Relaxed structures: Fe2Co7Ni3

In Fe2Co7Ni3, every Ni atom was replaced by Pd or Pt. Each began in the structure of Fe2Co7Ni3, and the atoms and the lattice relaxed within its symmetry.

Fe2Co7Ni3 (Cm), spin-polarized, relaxed in r2SCAN:
{"group": "Cm", "cell": {"a": 12.96, "b": 2.479, "c": 8.111, "beta": 90.22}, "sites": [["Co", "2a", 0.2236, 0, 0.755], ["Co", "2a", 0.2786, 0.5, 0.2504], ["Co", "2a", 0.3309, 0, 0.9997], ["Co", "2a", 0.3359, 0, 0.5009], ["Co", "2a", 0.389, 0.5, 0.7519], ["Co", "2a", 0.4442, 0, 0.2552], ["Co", "2a", 0.4964, 0.5, 0.4997], ["Fe", "2a", 0.0007, 0, 0.9969], ["Fe", "2a", 0.1662, 0.5, 0.4967], ["Ni", "2a", 0.0571, 0.5, 0.7471], ["Ni", "2a", 0.1097, 0, 0.2478], ["Ni", "2a", 0.1678, 0.5, 0.9988]]}

Fe2Co7Pd3 (Cm), spin-polarized, relaxed in r2SCAN (doubtful: it relaxed to a cell whose proportions differ from the given one's by over 8%):
{"group": "Cm", "cell": {"a": 12.609, "b": 2.789, "c": 8.352, "beta": 91.17}, "sites": [["Co", "2a", 0.1992, 0, 0.7454], ["Co", "2a", 0.3202, 0, 0.4776], ["Co", "2a", 0.3213, 0.5, 0.2288], ["Co", "2a", 0.3473, 0.5, 0.7218], ["Co", "2a", 0.3534, 0, 0.9757], ["Co", "2a", 0.4696, 0, 0.2636], ["Co", "2a", 0.4842, 0.5, 0.4989], ["Fe", "2a", 0.004, 0, 0.0286], ["Fe", "2a", 0.1564, 0.5, 0.5244], ["Pd", "2a", 0.0192, 0.5, 0.7638], ["Pd", "2a", 0.146, 0, 0.2729], ["Pd", "2a", 0.1793, 0.5, 0.9985]]}

Fe2Co7Pt3 (Cm), spin-polarized, relaxed in r2SCAN (doubtful: it relaxed to a cell whose proportions differ from the given one's by over 8%):
{"group": "Cm", "cell": {"a": 12.703, "b": 2.766, "c": 8.433, "beta": 90.71}, "sites": [["Co", "2a", 0.2022, 0, 0.7477], ["Co", "2a", 0.3184, 0, 0.4746], ["Co", "2a", 0.3194, 0.5, 0.2254], ["Co", "2a", 0.3507, 0.5, 0.7172], ["Co", "2a", 0.3542, 0, 0.9732], ["Co", "2a", 0.4668, 0, 0.2645], ["Co", "2a", 0.482, 0.5, 0.5], ["Fe", "2a", 0.0046, 0, 0.0288], ["Fe", "2a", 0.1578, 0.5, 0.528], ["Pt", "2a", 0.0205, 0.5, 0.7633], ["Pt", "2a", 0.1426, 0, 0.2775], ["Pt", "2a", 0.1806, 0.5, 0.9998]]}

Fe2Co7Pt3 (Cm), held on the lattice of Fe2Co7Ni3, spin-polarized, relaxed in PBEsol:
{"group": "Cm", "cell": {"a": 12.846, "b": 2.455, "c": 8.012, "beta": 90.13}, "sites": [["Co", "2a", 0.2274, 0, 0.7414], ["Co", "2a", 0.2851, 0.5, 0.2537], ["Co", "2a", 0.3344, 0, 0.5002], ["Co", "2a", 0.3413, 0, 0.0005], ["Co", "2a", 0.3813, 0.5, 0.7484], ["Co", "2a", 0.4391, 0, 0.2511], ["Co", "2a", 0.488, 0.5, 0.4936], ["Fe", "2a", 0.1743, 0.5, 0.5073], ["Fe", "2a", 0.4944, 0.5, 0.0045], ["Pt", "2a", 0.0499, 0.5, 0.7415], ["Pt", "2a", 0.1103, 0, 0.2633], ["Pt", "2a", 0.1744, 0.5, 0.9945]]}

Fe2Co7Pt3 (Cm), held on the lattice of Fe2Co7Ni3, spin-polarized, relaxed in r2SCAN:
{"group": "Cm", "cell": {"a": 12.959, "b": 2.479, "c": 8.112, "beta": 90.21}, "sites": [["Co", "2a", 0.2271, 0, 0.745], ["Co", "2a", 0.2855, 0.5, 0.2527], ["Co", "2a", 0.3359, 0, 0.4986], ["Co", "2a", 0.3408, 0, 0.997], ["Co", "2a", 0.38, 0.5, 0.7444], ["Co", "2a", 0.4394, 0, 0.2531], ["Co", "2a", 0.4875, 0.5, 0.4942], ["Fe", "2a", 0.1747, 0.5, 0.5085], ["Fe", "2a", 0.495, 0.5, 0.0054], ["Pt", "2a", 0.0491, 0.5, 0.7414], ["Pt", "2a", 0.1105, 0, 0.2641], ["Pt", "2a", 0.1744, 0.5, 0.9955]]}
